Crystal record: Pb4CdTe5 (Immm)

This crystal was derived from Pb4SnTe5 (Immm; itself made from PbTe by substitution) by replacing Sn by Cd.

Structure relaxed by HSE06 in our DFT code. Relaxed separately: r2SCAN (our DFT code) and the machine-learned potential PET-OMat-S.

Computing times, on virtual CPUs of a shared AMD EPYC server
Method | k-points | One run
HSE06 (our DFT code) | 6×6×6 | 68 s on 12 CPUs
r2SCAN (our DFT code) | 6×6×6 | 65 s on 2 CPUs
r2SCAN+rVV10 (our DFT code) | 6×6×6 | 36 s on 2 CPUs
OFR2 (VASP) | 6×6×6 | not given
M11 (VASP) | 3×3×3 | not given
PET-OMat-S | n/a | under 1 s on 1 CPU
One run is the wall time to compute the 10-atom cell from scratch, at fixed geometry with those k-points, plus any analysis of its bands, orbitals and charges, which differs between methods.

Spin-orbit coupling is left out of the properties listed below, though the crystal holds Pb and Te.

The crystal is orthorhombic (Immm). Its primitive cell in POSCAR format:
Pb4CdTe5
1.0
-4.537 0 0
0 6.4785 0
2.2685 -3.2392 -11.3298
Cd Te Pb
1 5 4
Direct
0.5 0 0
0.9094 0.9094 0.8189
0.2979 0.2979 0.5958
0.7021 0.7021 0.4042
0.0906 0.0906 0.1811
0.5 0.5 0
0.9016 0.4016 0.8031
0.3025 0.8025 0.605
0.6975 0.1975 0.395
0.0984 0.5984 0.1969

Band gap (eV): HSE06 gives 0.52, r2SCAN gives 0.34
Formation energy (eV/atom): HSE06 gives −0.445, r2SCAN gives −0.479, PET-OMat-S gives −0.381
Volume per atom (Å³): HSE06 gives 33.30, r2SCAN gives 33.54, PET-OMat-S gives 34.14
Bulk modulus (GPa): PET-OMat-S gives 39
Harmonic-mean electron mass (m_e): r2SCAN gives 0.174
Shear modulus (GPa): PET-OMat-S gives 15

In HSE06 the gap is indirect. M11 typically makes a semiconductor's gap 4.2 eV too wide. The hybrid M11 in the program VASP disagrees on the band gap, giving 5.47 eV. The tight-binding model GFN1-xTB disagrees on the volume per atom, giving 30.04 Å³.

At 0 K, PBEsol in our DFT code finds it unstable, with imaginary vibration at the zone centre (down to 37i cm⁻¹).